Relaxed structures: CoSi

One point defect at a time was put into CoSi: Co-on-Si antisite; N interstitial. The perfect cell has 32 atoms. Its lattice was held, and the atoms relaxed.

A neutral Co-on-Si antisite in CoSi (P213), 32-atom cell, spin-polarized, relaxed in PBE (VASP):
{"group": "R3", "cell": {"a": 12.529, "c": 7.673}, "sites": [["Co", "3a", 0, 0, 0.1594], ["Co", "3a", 0, 0, 0.8499], ["Co", "9b", 0.0002, 0.4995, 0.1443], ["Co", "9b", 0.0448, 0.7002, 0.9524], ["Co", "9b", 0.0496, 0.2067, 0.9547], ["Co", "9b", 0.1347, 0.0152, 0.6115], ["Co", "9b", 0.1542, 0.4518, 0.9499], ["Si", "9b", 0.0215, 0.8844, 0.3859], ["Si", "9b", 0.0218, 0.3862, 0.385], ["Si", "9b", 0.0303, 0.8173, 0.7232], ["Si", "9b", 0.1658, 0.8312, 0.1765], ["Si", "9b", 0.1917, 0.7178, 0.7134]]}

A neutral N interstitial in CoSi (P213), 32-atom cell, relaxed in PBE (VASP):
33
Lattice="4.4298 4.4298 4.4298 -4.4298 4.4298 -4.4298 -4.4298 -4.4298 4.4298" pbc="T T T"
N -2.864 5.194 -2.212
Co -2.83 3.545 -1.454
Co -1.544 1.543 -0.656
Co -6.004 1.579 -0.672
Si -5.092 3.713 -0.698
Co -1.556 5.927 -0.636
Co -3.708 0.617 0.637
Si -2.895 2.858 0.73
Co -3.783 5.064 0.678
Si -5.783 0.684 1.414
Si -1.489 0.681 1.518
Co -5.059 2.857 1.55
Co -0.653 2.88 1.55
Si -1.515 5.104 1.517
Co -0.628 7.272 1.561
Co -2.861 3.758 2.843
Co -2.835 -0.666 2.854
Si -3.731 1.497 2.897
Co 1.568 3.81 2.865
Si 0.679 5.9 2.899
Si 0.565 1.793 3.138
Si -5.061 -0.756 3.732
Si -5.134 3.693 3.708
Si -0.757 3.797 3.734
Co -1.554 1.529 3.763
Co -3.845 -3.825 4.964
Si -2.9 -1.489 5.101
Co -3.782 0.642 5.053
Si -2.913 2.859 5.085
Si 1.57 2.899 5.148
Si -1.522 0.689 5.947
Co -0.674 2.886 5.962
Si 0.697 1.517 7.3
